Relaxed structures: MgSc2RuC

One point defect at a time was put into MgSc2RuC: Mg vacancy; Sc vacancy; Mg interstitial. The perfect cell has 30 atoms. Its lattice was held, and the atoms relaxed.

MgSc2RuC (P4/mmm), relaxed in r2SCAN:
{"group": "P4/mmm", "cell": {"a": 4.62, "c": 3.914}, "sites": [["C", "1d", 0.5, 0.5, 0.5], ["Mg", "1a", 0, 0, 0], ["Ru", "1c", 0.5, 0.5, 0], ["Sc", "2e", 0, 0.5, 0.5]]}

MgSc2RuC (P4/mmm), relaxed in PBEsol:
{"group": "P4/mmm", "cell": {"a": 4.57, "c": 3.905}, "sites": [["C", "1d", 0.5, 0.5, 0.5], ["Mg", "1a", 0, 0, 0], ["Ru", "1c", 0.5, 0.5, 0], ["Sc", "2e", 0, 0.5, 0.5]]}

A neutral Mg vacancy in MgSc2RuC (P4/mmm), 30-atom cell, relaxed in r2SCAN:
{"group": "I4/mmm", "cell": {"a": 6.534, "c": 23.484}, "sites": [["C", "4d", 0, 0.5, 0.25], ["C", "8g", 0, 0.5, 0.0837], ["Mg", "2b", 0, 0, 0.5], ["Mg", "4e", 0, 0, 0.1654], ["Mg", "4e", 0, 0, 0.3375], ["Ru", "4c", 0, 0.5, 0], ["Ru", "8g", 0, 0.5, 0.1666], ["Sc", "8f", 0.25, 0.25, 0.25], ["Sc", "16m", 0.2429, 0.2429, 0.0776]]}

A neutral Mg vacancy in MgSc2RuC (P4/mmm), 30-atom cell, relaxed in PBEsol:
{"group": "I4/mmm", "cell": {"a": 6.463, "c": 23.429}, "sites": [["C", "4d", 0, 0.5, 0.25], ["C", "8g", 0, 0.5, 0.0837], ["Mg", "2b", 0, 0, 0.5], ["Mg", "4e", 0, 0, 0.1654], ["Mg", "4e", 0, 0, 0.3376], ["Ru", "4c", 0, 0.5, 0], ["Ru", "8g", 0, 0.5, 0.1665], ["Sc", "8f", 0.25, 0.25, 0.25], ["Sc", "16m", 0.2429, 0.2429, 0.0772]]}

A neutral Sc vacancy in MgSc2RuC (P4/mmm), 30-atom cell, relaxed in r2SCAN:
{"group": "Fmmm", "cell": {"a": 9.24, "b": 9.24, "c": 23.484}, "sites": [["C", "8h", 0, 0.2409, 0.5], ["C", "16m", 0, 0.2494, 0.1669], ["Mg", "8d", 0.25, 0, 0.25], ["Mg", "16n", 0.192, 0, 0.4273], ["Ru", "8c", 0, 0.25, 0.25], ["Ru", "16m", 0, 0.2457, 0.4171], ["Sc", "4a", 0, 0, 0], ["Sc", "8e", 0.25, 0.25, 0], ["Sc", "8i", 0, 0, 0.1546], ["Sc", "8i", 0, 0, 0.3265], ["Sc", "16j", 0.25, 0.25, 0.1619]]}

A neutral Sc vacancy in MgSc2RuC (P4/mmm), 30-atom cell, relaxed in PBEsol:
{"group": "Fmmm", "cell": {"a": 9.14, "b": 9.14, "c": 23.429}, "sites": [["C", "8h", 0, 0.2408, 0.5], ["C", "16m", 0, 0.2495, 0.1669], ["Mg", "8d", 0.25, 0, 0.25], ["Mg", "16n", 0.1942, 0, 0.4269], ["Ru", "8c", 0, 0.25, 0.25], ["Ru", "16m", 0, 0.2464, 0.4172], ["Sc", "4a", 0, 0, 0], ["Sc", "8e", 0.25, 0.25, 0], ["Sc", "8i", 0, 0, 0.1549], ["Sc", "8i", 0, 0, 0.327], ["Sc", "16j", 0.25, 0.25, 0.1619]]}

A neutral Mg interstitial in MgSc2RuC (P4/mmm), 30-atom cell, relaxed in r2SCAN:
{"group": "Imm2", "cell": {"a": 6.534, "b": 23.484, "c": 6.534}, "sites": [["C", "2a", 0, 0, 0.4923], ["C", "2b", 0, 0.5, 0.5105], ["C", "4d", 0, 0.1665, 0.5052], ["C", "4d", 0, 0.3336, 0.5045], ["Mg", "2b", 0, 0.5, 0.8958], ["Mg", "4d", 0, 0.0909, 0.96], ["Mg", "4d", 0, 0.2516, 0.0077], ["Mg", "4d", 0, 0.403, 0.0621], ["Ru", "4d", 0, 0.0835, 0.5015], ["Ru", "4d", 0, 0.2501, 0.5055], ["Ru", "4d", 0, 0.4166, 0.5022], ["Sc", "4c", 0.1973, 0, 0.1962], ["Sc", "4c", 0.2437, 0, 0.7467], ["Sc", "8e", 0.2453, 0.177, 0.7595], ["Sc", "8e", 0.2475, 0.1644, 0.2532]]}

A neutral Mg interstitial in MgSc2RuC (P4/mmm), 30-atom cell, relaxed in PBEsol:
{"group": "Imm2", "cell": {"a": 6.463, "b": 23.429, "c": 6.463}, "sites": [["C", "2a", 0, 0, 0.5091], ["C", "2b", 0, 0.5, 0.4916], ["C", "4d", 0, 0.1664, 0.5039], ["C", "4d", 0, 0.3335, 0.5049], ["Mg", "2a", 0, 0, 0.9039], ["Mg", "4d", 0, 0.0978, 0.0604], ["Mg", "4d", 0, 0.2483, 0.0077], ["Mg", "4d", 0, 0.409, 0.9621], ["Ru", "4d", 0, 0.0835, 0.5007], ["Ru", "4d", 0, 0.2499, 0.5053], ["Ru", "4d", 0, 0.4165, 0.5003], ["Sc", "4c", 0.1988, 0.5, 0.1961], ["Sc", "4c", 0.2424, 0.5, 0.7481], ["Sc", "8e", 0.245, 0.3229, 0.7595], ["Sc", "8e", 0.2475, 0.3351, 0.2528]]}
